Relaxed structures: Ga2S3

A uniaxial stress strained Ga2S3 along [001]. Positive strain is tensile. The atoms and the rest of the lattice relaxed, so that the only stress is the imposed one.

Ga2S3 (I41md), relaxed in HSE06 (VASP):
{"group": "I4_1md", "cell": {"a": 6.786, "c": 10.71}, "sites": [["Ga", "8b", 0, 0.2333, 0.75], ["S", "4a", 0, 0, 0.38], ["S", "8b", 0, 0.2522, 0.9635]]}

Ga2S3 (I41md), relaxed in PBEsol (GPAW):
{"group": "I4_1md", "cell": {"a": 6.763, "c": 10.633}, "sites": [["Ga", "8b", 0, 0.2332, 0.7498], ["S", "4a", 0, 0, 0.3745], ["S", "8b", 0, 0.2472, 0.9664]]}

Ga2S3 (I41md), -2% uniaxial strain along [001], relaxed in HSE06 (VASP):
{"group": "I4_1md", "cell": {"a": 6.801, "c": 10.493}, "sites": [["Ga", "8b", 0, 0.2332, 0.7491], ["S", "4a", 0, 0, 0.3768], ["S", "8b", 0, 0.2528, 0.9659]]}

Ga2S3 (I41md), -2% uniaxial strain along [001], relaxed in PBEsol (GPAW):
{"group": "I4_1md", "cell": {"a": 6.782, "c": 10.42}, "sites": [["Ga", "8b", 0, 0.233, 0.7488], ["S", "4a", 0, 0, 0.3712], ["S", "8b", 0, 0.2478, 0.969]]}

Ga2S3 (I41md), -2% uniaxial strain along [001], relaxed in r2SCAN (VASP):
{"group": "I4_1md", "cell": {"a": 6.793, "c": 10.415}, "sites": [["Ga", "8b", 0, 0.2329, 0.7488], ["S", "4a", 0, 0, 0.375], ["S", "8b", 0, 0.2516, 0.9671]]}

Ga2S3 (I41md), -1% uniaxial strain along [001], relaxed in HSE06 (VASP):
{"group": "I4_1md", "cell": {"a": 6.8, "c": 10.6}, "sites": [["Ga", "8b", 0, 0.2332, 0.7495], ["S", "4a", 0, 0, 0.3786], ["S", "8b", 0, 0.2527, 0.9647]]}

Ga2S3 (I41md), -1% uniaxial strain along [001], relaxed in PBEsol (GPAW):
{"group": "I4_1md", "cell": {"a": 6.772, "c": 10.527}, "sites": [["Ga", "8b", 0, 0.2331, 0.7493], ["S", "4a", 0, 0, 0.3729], ["S", "8b", 0, 0.2475, 0.9677]]}

Ga2S3 (I41md), -1% uniaxial strain along [001], relaxed in r2SCAN (VASP):
{"group": "I4_1md", "cell": {"a": 6.783, "c": 10.522}, "sites": [["Ga", "8b", 0, 0.233, 0.7493], ["S", "4a", 0, 0, 0.3766], ["S", "8b", 0, 0.2513, 0.9659]]}

Ga2S3 (I41md), +1% uniaxial strain along [001], relaxed in HSE06 (VASP):
{"group": "I4_1md", "cell": {"a": 6.789, "c": 10.814}, "sites": [["Ga", "8b", 0, 0.2333, 0.7503], ["S", "4a", 0, 0, 0.3818], ["S", "8b", 0, 0.2524, 0.9623]]}

Ga2S3 (I41md), +1% uniaxial strain along [001], relaxed in PBEsol (GPAW):
{"group": "I4_1md", "cell": {"a": 6.754, "c": 10.739}, "sites": [["Ga", "8b", 0, 0.2332, 0.7502], ["S", "4a", 0, 0, 0.3761], ["S", "8b", 0, 0.2469, 0.9652]]}

Ga2S3 (I41md), +1% uniaxial strain along [001], relaxed in r2SCAN (VASP):
{"group": "I4_1md", "cell": {"a": 6.765, "c": 10.734}, "sites": [["Ga", "8b", 0, 0.233, 0.7501], ["S", "4a", 0, 0, 0.3797], ["S", "8b", 0, 0.2506, 0.9635]]}

Ga2S3 (I41md), +2% uniaxial strain along [001], relaxed in HSE06 (VASP):
{"group": "I4_1md", "cell": {"a": 6.767, "c": 10.921}, "sites": [["Ga", "8b", 0, 0.2333, 0.7508], ["S", "4a", 0, 0, 0.383], ["S", "8b", 0, 0.2516, 0.9612]]}

Ga2S3 (I41md), +2% uniaxial strain along [001], relaxed in PBEsol (GPAW):
{"group": "I4_1md", "cell": {"a": 6.746, "c": 10.846}, "sites": [["Ga", "8b", 0, 0.2333, 0.7506], ["S", "4a", 0, 0, 0.3776], ["S", "8b", 0, 0.2466, 0.964]]}

Ga2S3 (I41md), +2% uniaxial strain along [001], relaxed in r2SCAN (VASP):
{"group": "I4_1md", "cell": {"a": 6.758, "c": 10.84}, "sites": [["Ga", "8b", 0, 0.233, 0.7505], ["S", "4a", 0, 0, 0.3813], ["S", "8b", 0, 0.2504, 0.9623]]}

Ga2S3 (I41md), +2% uniaxial strain along [001], other dimensions held, relaxed in HSE06 (VASP):
{"group": "I4_1md", "cell": {"a": 6.784, "c": 10.921}, "sites": [["Ga", "8b", 0, 0.2333, 0.7507], ["S", "4a", 0, 0, 0.3833], ["S", "8b", 0, 0.2523, 0.9612]]}

Ga2S3 (I41md), +2% uniaxial strain along [001], other dimensions held, relaxed in PBEsol (GPAW):
{"group": "I4_1md", "cell": {"a": 6.763, "c": 10.846}, "sites": [["Ga", "8b", 0, 0.2332, 0.7505], ["S", "4a", 0, 0, 0.378], ["S", "8b", 0, 0.2474, 0.9639]]}

Ga2S3 (I41md), +2% uniaxial strain along [001], other dimensions held, relaxed in r2SCAN (VASP):
{"group": "I4_1md", "cell": {"a": 6.774, "c": 10.84}, "sites": [["Ga", "8b", 0, 0.233, 0.7504], ["S", "4a", 0, 0, 0.3816], ["S", "8b", 0, 0.251, 0.9623]]}
